Crystal record: Mg4GdCu (Cmmm)

The starting structure is that of Mg4TbCu (Cmmm), with Tb replaced by Gd.

VASP relaxed the atoms and the lattice in PBE+U, with PBE PAW potentials (Mg, Cu, Gd), a 520 eV cutoff, Gaussian smearing of 0.1 eV, U = 6 eV on Gd f and 3×3×7 k-points along the computed cell's own vectors. The spins are collinear and spin–orbit coupling is left out, so no moment has an orbital part. An atom's moment is the part within a sphere round it, so the atoms' moments needn't add up to the cell's. In a test, a search of spin orders like the one below ended with antiparallel spins for three in four known antiferromagnets, and with parallel ones for seven in eight ferromagnets.

Computing times, on virtual CPUs of a shared Intel Xeon server
Method | k-points | Work | Runs | Total CPU time
PBE+U (VASP) | 3×3×7 | 1 cell of 24 atoms, relaxed | 12 | 36 h
A total includes any relaxation, mostly from another method's geometry, and further runs for band edges, spin states, other properties or references, whose cells and meshes can differ.

The PBE+U formation energy is against the pure elements, each relaxed by the same method, and has no fitted corrections. In a test on known compounds, such values lay typically 0.05 eV per atom from measured enthalpies, and over 0.18 in one case of ten. It doesn't show whether the crystal is stable against other compounds.

The crystal is orthorhombic (Cmmm). Its 24-atom cell in extended XYZ format, in Å:
24
Lattice="6.807 -10.2083 0 6.807 10.2083 0 0 0 3.9078" pbc="T T T"
Mg 8.413 4.977 1.954
Mg 5.201 4.977 1.954
Mg 6.807 6.834 0
Mg 6.807 -6.834 0
Mg 11.836 -1.633 1.954
Mg 8.413 -4.977 1.954
Mg 10.305 -3.466 0
Mg 1.778 -1.633 1.954
Mg 5.201 -4.977 1.954
Mg 6.807 0 1.954
Mg 11.836 1.633 1.954
Mg 1.778 1.633 1.954
Mg 10.305 3.466 0
Mg 3.309 -3.466 0
Mg 3.309 3.466 0
Mg 0 0 0
Cu 4.615 -2.166 1.954
Cu 4.615 2.166 1.954
Cu 8.999 2.166 1.954
Cu 8.999 -2.166 1.954
Gd 4.114 0 0
Gd 9.5 0 0
Gd 6.807 2.685 0
Gd 6.807 -2.685 0

Spin moments in μB, in the same order of atoms:
PBE+U: 0.00 0.00 0.00 0.00 0.00 0.00 0.00 0.00 0.00 0.00 0.00 0.00 0.00 0.00 0.00 0.00 0.00 0.00 0.00 0.00 6.97 6.97 −6.96 −6.96

Net spin moment of the 24-atom cell: PBE+U gives 0.05 μB
Formation energy: PBE+U gives −0.111 eV/atom
Volume: PBE+U gives 22.63 Å³ per atom

In PBE+U the state given has antiparallel spins that cancel, and no gap or one of under 0.1 eV. Its spins started with sizes of 7 μB on Gd. The crystal was first relaxed from a start with parallel spins, and two other patterns of signs were then tried at that geometry. The lower lay 2 meV per atom of Gd below the first state, so it was relaxed in its turn and is the one given. The first had parallel spins, with a net moment of 29.69 μB for this cell. So small a difference leaves the true order open. The relaxation kept the symmetry of the atoms and their starting spins. Any distortions of under 0.02 Å were then averaged out.